Ni2HfSnO6 (R3)

This crystal was modelled from Ni2HfTiO6 (R3; itself made from NiTiO3 by substitution) by replacing Ti by Sn.

Method
We optimised the atoms and lattice with plane-wave PBE in VASP, keeping the symmetry. For comparison we relaxed it with the machine-learned potential PET-OMat-S.

Computing times, on virtual CPUs of a shared server
Method | k-points | One run
PBE (VASP) | 8×8×8 | 3 min on 8 CPUs
PET-OMat-S | n/a | under 1 s on 1 CPU
One run is the wall time to compute the 10-atom cell from scratch, at fixed geometry with those k-points, plus any analysis of its bands, orbitals and charges, which differs between methods.

In PBE, the conduction edge lies off the points of symmetry and was only roughly located, which at times puts the electron mass 10% or more off. Bulk Ni2HfSnO6 was computed with parallel spins. At its relaxed geometry under PBE, one antiparallel start ends within 15 meV per magnetic atom, so the true order is left open.

Structure
The crystal is trigonal (R3). Its primitive cell in extended XYZ format, in Å:
10
Lattice="2.6582 -1.5347 -4.6916 -2.6582 -1.5347 -4.6916 0 3.0694 -4.6916" pbc="T T T"
O 1.856 -0.161 -8.206
O -1.067 -1.527 -8.206
O -0.788 1.688 -8.206
O -1.868 0.141 -5.871
O 1.056 1.547 -5.871
O 0.812 -1.688 -5.871
Sn 0 0 -12.05
Ni 0 0 -9.145
Ni 0 0 -4.93
Hf 0 0 -2.018

Hf has 6 O at 2.03 to 2.18 Å; Ni has 6 O at 2.09 to 2.14 Å; Sn has 6 O at 2.06 to 2.19 Å.

Properties
Property | PBE | PET-OMat-S
Band gap (eV) | 1.31 | n/a
Formation energy (eV/atom) | −1.719 | n/a
Spin moment per atom (μB) | 0.40 | n/a
Volume per atom (Å³) | 11.48 | 11.52
Bulk modulus (GPa) | n/a | 160
Harmonic-mean electron mass (m_e) | 2.323 | n/a

In PBE the valence edge is mainly Ni d; the conduction edge is mainly Ni d.

Stability
At 0 K, PET-OMat-S finds no imaginary vibration in a supercell of 80 atoms.